Relaxed structures: C28H14Cl2N4

In C28H14Cl2N4, every Cl atom was replaced by F, Br or I. Each began in the structure of C28H14Cl2N4, and the atoms and the lattice relaxed within its symmetry.

C28H14Cl2N4 (P-1), relaxed in r2SCAN+D3(BJ):
{"group": "P-1", "cell": {"a": 7.219, "b": 7.981, "c": 9.774, "alpha": 67.53, "beta": 78.29, "gamma": 87.14}, "sites": [["C", "2i", 0.0279, 0.2927, 0.2108], ["C", "2i", 0.0454, 0.4757, 0.3603], ["C", "2i", 0.0659, 0.6603, 0.5119], ["C", "2i", 0.0835, 0.8354, 0.6657], ["C", "2i", 0.0923, 0.4509, 0.2206], ["C", "2i", 0.1103, 0.6365, 0.3688], ["C", "2i", 0.1306, 0.8122, 0.5286], ["C", "2i", 0.2041, 0.5837, 0.094], ["C", "2i", 0.2145, 0.7674, 0.2382], ["C", "2i", 0.2612, 0.741, 0.1026], ["C", "2i", 0.407, 0.3758, 0.641], ["C", "2i", 0.4322, 0.3292, 0.5188], ["C", "2i", 0.4753, 0.5496, 0.6278], ["C", "2i", 0.4924, 0.2555, 0.2582], ["Cl", "2i", 0.2892, 0.2306, 0.8139], ["H", "2i", 0.0675, 0.2748, 0.1044], ["H", "2i", 0.1346, 0.9553, 0.6749], ["H", "2i", 0.2185, 0.9155, 0.434], ["H", "2i", 0.2436, 0.5594, 0.9903], ["H", "2i", 0.2644, 0.8912, 0.2413], ["H", "2i", 0.3466, 0.8426, 0.0047], ["H", "2i", 0.3821, 0.1982, 0.5301], ["N", "2i", 0.4479, 0.1195, 0.2531], ["N", "2i", 0.4505, 0.5878, 0.7505]]}

C28H14Cl2N4 (P-1), relaxed in rVV10:
{"group": "P-1", "cell": {"a": 7.256, "b": 7.969, "c": 9.772, "alpha": 67.34, "beta": 78.28, "gamma": 87.2}, "sites": [["C", "2i", 0.0279, 0.2916, 0.209], ["C", "2i", 0.0455, 0.4759, 0.3594], ["C", "2i", 0.0661, 0.6616, 0.5116], ["C", "2i", 0.0846, 0.8375, 0.6666], ["C", "2i", 0.0926, 0.4511, 0.2186], ["C", "2i", 0.1101, 0.6382, 0.3675], ["C", "2i", 0.1316, 0.8145, 0.5285], ["C", "2i", 0.2048, 0.5854, 0.091], ["C", "2i", 0.214, 0.771, 0.2356], ["C", "2i", 0.2613, 0.7445, 0.0993], ["C", "2i", 0.4062, 0.375, 0.6422], ["C", "2i", 0.4314, 0.3281, 0.5192], ["C", "2i", 0.4752, 0.5498, 0.6286], ["C", "2i", 0.4916, 0.2535, 0.2568], ["Cl", "2i", 0.2868, 0.2276, 0.8171], ["H", "2i", 0.0676, 0.2737, 0.1018], ["H", "2i", 0.1365, 0.9581, 0.6758], ["H", "2i", 0.2202, 0.9187, 0.4331], ["H", "2i", 0.245, 0.5608, 0.9868], ["H", "2i", 0.2637, 0.8962, 0.2383], ["H", "2i", 0.3467, 0.8473, 0.0003], ["H", "2i", 0.3807, 0.1959, 0.531], ["N", "2i", 0.4469, 0.1163, 0.2512], ["N", "2i", 0.4505, 0.5885, 0.7523]]}

C28H14F2N4 (P-1), relaxed in rVV10:
{"group": "P-1", "cell": {"a": 7.155, "b": 7.955, "c": 9.82, "alpha": 69.05, "beta": 76.7, "gamma": 85.42}, "sites": [["C", "2i", 0.0348, 0.2914, 0.2047], ["C", "2i", 0.0467, 0.4754, 0.3586], ["C", "2i", 0.0624, 0.6604, 0.5145], ["C", "2i", 0.0745, 0.8364, 0.6725], ["C", "2i", 0.0955, 0.45, 0.217], ["C", "2i", 0.1085, 0.636, 0.3699], ["C", "2i", 0.1235, 0.8125, 0.5338], ["C", "2i", 0.2062, 0.5822, 0.0916], ["C", "2i", 0.2127, 0.7658, 0.2406], ["C", "2i", 0.2612, 0.739, 0.1033], ["C", "2i", 0.4097, 0.3856, 0.6405], ["C", "2i", 0.4312, 0.3267, 0.5236], ["C", "2i", 0.4772, 0.5602, 0.6243], ["C", "2i", 0.4971, 0.2366, 0.2642], ["F", "2i", 0.3189, 0.2815, 0.7786], ["H", "2i", 0.0754, 0.2729, 0.0969], ["H", "2i", 0.1231, 0.9565, 0.6834], ["H", "2i", 0.2107, 0.9151, 0.44], ["H", "2i", 0.2472, 0.5579, 0.9862], ["H", "2i", 0.2618, 0.8888, 0.2459], ["H", "2i", 0.3455, 0.8405, 0.0062], ["H", "2i", 0.3804, 0.1934, 0.5418], ["N", "2i", 0.45, 0.6042, 0.7463], ["N", "2i", 0.4581, 0.0976, 0.26]]}

C28H14Br2N4 (P-1), relaxed in rVV10:
{"group": "P-1", "cell": {"a": 7.324, "b": 8.013, "c": 9.701, "alpha": 67.88, "beta": 79.37, "gamma": 88.05}, "sites": [["Br", "2i", 0.2804, 0.2154, 0.833], ["C", "2i", 0.0203, 0.2819, 0.2141], ["C", "2i", 0.0433, 0.4711, 0.361], ["C", "2i", 0.0684, 0.6618, 0.5096], ["C", "2i", 0.0881, 0.4414, 0.2218], ["C", "2i", 0.0917, 0.843, 0.661], ["C", "2i", 0.1105, 0.6334, 0.3672], ["C", "2i", 0.136, 0.8154, 0.5244], ["C", "2i", 0.2005, 0.5709, 0.0938], ["C", "2i", 0.2148, 0.7614, 0.235], ["C", "2i", 0.2598, 0.7301, 0.1003], ["C", "2i", 0.4083, 0.3767, 0.6414], ["C", "2i", 0.4325, 0.3287, 0.5186], ["C", "2i", 0.476, 0.5506, 0.6292], ["C", "2i", 0.4877, 0.2525, 0.2555], ["H", "2i", 0.0576, 0.2607, 0.108], ["H", "2i", 0.1452, 0.9638, 0.6689], ["H", "2i", 0.2238, 0.9167, 0.4285], ["H", "2i", 0.2393, 0.5432, 0.9907], ["H", "2i", 0.2664, 0.8866, 0.2361], ["H", "2i", 0.3457, 0.8293, 0.0013], ["H", "2i", 0.3832, 0.1968, 0.5294], ["N", "2i", 0.4409, 0.1167, 0.249], ["N", "2i", 0.4532, 0.5907, 0.7527]]}

C28H14I2N4 (P-1), relaxed in rVV10:
{"group": "P-1", "cell": {"a": 7.458, "b": 8.081, "c": 9.659, "alpha": 68.13, "beta": 80.92, "gamma": 89.68}, "sites": [["C", "2i", 0.0035, 0.2665, 0.2263], ["C", "2i", 0.0388, 0.4634, 0.3646], ["C", "2i", 0.0744, 0.6624, 0.5047], ["C", "2i", 0.0782, 0.4261, 0.229], ["C", "2i", 0.1077, 0.8523, 0.6473], ["C", "2i", 0.1126, 0.6258, 0.3661], ["C", "2i", 0.1465, 0.8175, 0.5142], ["C", "2i", 0.1919, 0.5486, 0.1], ["C", "2i", 0.2198, 0.7456, 0.2334], ["C", "2i", 0.2594, 0.7068, 0.1025], ["C", "2i", 0.409, 0.3767, 0.6408], ["C", "2i", 0.4337, 0.3293, 0.5175], ["C", "2i", 0.4758, 0.5504, 0.6291], ["C", "2i", 0.4855, 0.2537, 0.2539], ["H", "2i", 0.0351, 0.24, 0.1226], ["H", "2i", 0.1649, 0.9739, 0.6515], ["H", "2i", 0.226, 0.5162, 0.9993], ["H", "2i", 0.2336, 0.9147, 0.417], ["H", "2i", 0.2768, 0.8707, 0.2312], ["H", "2i", 0.3471, 0.8001, 0.0031], ["H", "2i", 0.3858, 0.198, 0.5265], ["I", "2i", 0.2719, 0.1974, 0.8519], ["N", "2i", 0.4371, 0.1195, 0.2454], ["N", "2i", 0.454, 0.5911, 0.7525]]}
